Relaxed structures: CaBiSeS

In CaBiSeS, every Ca atom was replaced by Mg, Sr, Cd or Ba. Each began in the structure of CaBiSeS, and the atoms and the lattice relaxed within its symmetry.

CaBiSeS (R3m), unstable to distortion according to a learned potential, relaxed in mBEEF (VASP):
{"group": "R3m", "cell": {"a": 4.435, "c": 18.77}, "sites": [["Bi", "3a", 0, 0, 0.506], ["Ca", "3a", 0, 0, 0.9983], ["S", "3a", 0, 0, 0.2558], ["Se", "3a", 0, 0, 0.7587]]}

CaBiSeS (R3m), unstable to distortion according to a learned potential, relaxed in WC (SIESTA):
{"group": "R3m", "cell": {"a": 4.416, "c": 18.482}, "sites": [["Bi", "3a", 0, 0, 0.5094], ["Ca", "3a", 0, 0, 0.9995], ["S", "3a", 0, 0, 0.2553], ["Se", "3a", 0, 0, 0.7545]]}

MgBiSeS (R3m), unstable to distortion according to a learned potential, relaxed in PBEsol (VASP):
{"group": "R3m", "cell": {"a": 3.776, "c": 21.684}, "sites": [["Bi", "3a", 0, 0, 0.505], ["Mg", "3a", 0, 0, 0.9979], ["S", "3a", 0, 0, 0.2718], ["Se", "3a", 0, 0, 0.7439]]}

MgBiSeS (R3m), unstable to distortion according to a learned potential, relaxed in mBEEF (VASP):
{"group": "R3m", "cell": {"a": 3.8, "c": 22.132}, "sites": [["Bi", "3a", 0, 0, 0.4983], ["Mg", "3a", 0, 0, 0.0051], ["S", "3a", 0, 0, 0.7234], ["Se", "3a", 0, 0, 0.2545]]}

MgBiSeS (R3m), unstable to distortion according to a learned potential, relaxed in WC (SIESTA):
{"group": "R3m", "cell": {"a": 3.828, "c": 21.765}, "sites": [["Bi", "3a", 0, 0, 0.5057], ["Mg", "3a", 0, 0, 0.9983], ["S", "3a", 0, 0, 0.2714], ["Se", "3a", 0, 0, 0.7433]]}

SrBiSeS (R3m), unstable to distortion according to a learned potential, relaxed in PBEsol (VASP):
{"group": "R3m", "cell": {"a": 4.514, "c": 18.652}, "sites": [["Bi", "3a", 0, 0, 0.4928], ["S", "3a", 0, 0, 0.7493], ["Se", "3a", 0, 0, 0.238], ["Sr", "3a", 0, 0, 0.0012]]}

SrBiSeS (R3m), unstable to distortion according to a learned potential, relaxed in mBEEF (VASP):
{"group": "R3m", "cell": {"a": 4.561, "c": 19.122}, "sites": [["Bi", "3a", 0, 0, 0.4961], ["S", "3a", 0, 0, 0.7473], ["Se", "3a", 0, 0, 0.235], ["Sr", "3a", 0, 0, 0.0029]]}

SrBiSeS (R3m), unstable to distortion according to a learned potential, relaxed in WC (SIESTA):
{"group": "R3m", "cell": {"a": 4.546, "c": 18.704}, "sites": [["Bi", "3a", 0, 0, 0.4919], ["S", "3a", 0, 0, 0.7491], ["Se", "3a", 0, 0, 0.2395], ["Sr", "3a", 0, 0, 0.0008]]}

CdBiSeS (R3m), relaxed in PBEsol (VASP):
{"group": "R3m", "cell": {"a": 4.139, "c": 19.496}, "sites": [["Bi", "3a", 0, 0, 0.508], ["Cd", "3a", 0, 0, 0.9996], ["S", "3a", 0, 0, 0.2586], ["Se", "3a", 0, 0, 0.7526]]}

CdBiSeS (R3m), relaxed in mBEEF (VASP):
{"group": "R3m", "cell": {"a": 4.167, "c": 20.075}, "sites": [["Bi", "3a", 0, 0, 0.4928], ["Cd", "3a", 0, 0, 0.0009], ["S", "3a", 0, 0, 0.7431], ["Se", "3a", 0, 0, 0.2446]]}

CdBiSeS (R3m), relaxed in WC (SIESTA):
{"group": "R3m", "cell": {"a": 4.174, "c": 19.518}, "sites": [["Bi", "3a", 0, 0, 0.4918], ["Cd", "3a", 0, 0, 0.0004], ["S", "3a", 0, 0, 0.7408], ["Se", "3a", 0, 0, 0.2483]]}

BaBiSeS (R3m), unstable to distortion according to a learned potential, relaxed in PBEsol (VASP):
{"group": "R3m", "cell": {"a": 4.671, "c": 18.498}, "sites": [["Ba", "3a", 0, 0, 0.0028], ["Bi", "3a", 0, 0, 0.494], ["S", "3a", 0, 0, 0.7532], ["Se", "3a", 0, 0, 0.2314]]}

BaBiSeS (R3m), unstable to distortion according to a learned potential, relaxed in mBEEF (VASP):
{"group": "R3m", "cell": {"a": 4.699, "c": 19.397}, "sites": [["Ba", "3a", 0, 0, 0.9954], ["Bi", "3a", 0, 0, 0.503], ["S", "3a", 0, 0, 0.249], ["Se", "3a", 0, 0, 0.7713]]}

BaBiSeS (R3m), unstable to distortion according to a learned potential, relaxed in WC (SIESTA):
{"group": "R3m", "cell": {"a": 4.708, "c": 18.578}, "sites": [["Ba", "3a", 0, 0, 0.9979], ["Bi", "3a", 0, 0, 0.5067], ["S", "3a", 0, 0, 0.2467], ["Se", "3a", 0, 0, 0.7674]]}

BaBiSeS (R3m), held on the lattice of CaBiSeS, relaxed in r2SCAN (VASP):
{"group": "R3m", "cell": {"a": 4.431, "c": 18.644}, "sites": [["Ba", "3a", 0, 0, 0.9995], ["Bi", "3a", 0, 0, 0.5079], ["S", "3a", 0, 0, 0.2455], ["Se", "3a", 0, 0, 0.7658]]}

BaBiSeS (R3m), held on the lattice of CaBiSeS, relaxed in PBEsol (VASP):
{"group": "R3m", "cell": {"a": 4.384, "c": 18.418}, "sites": [["Ba", "3a", 0, 0, 0.9993], ["Bi", "3a", 0, 0, 0.5086], ["S", "3a", 0, 0, 0.2459], ["Se", "3a", 0, 0, 0.7649]]}

BaBiSeS (R3m), held on the lattice of CaBiSeS, relaxed in mBEEF (VASP):
{"group": "R3m", "cell": {"a": 4.435, "c": 18.771}, "sites": [["Ba", "3a", 0, 0, 0.9991], ["Bi", "3a", 0, 0, 0.5067], ["S", "3a", 0, 0, 0.2461], ["Se", "3a", 0, 0, 0.7668]]}

BaBiSeS (R3m), held on the lattice of CaBiSeS, relaxed in WC (SIESTA):
{"group": "R3m", "cell": {"a": 4.416, "c": 18.483}, "sites": [["Ba", "3a", 0, 0, 0.0007], ["Bi", "3a", 0, 0, 0.4911], ["S", "3a", 0, 0, 0.7535], ["Se", "3a", 0, 0, 0.236]]}
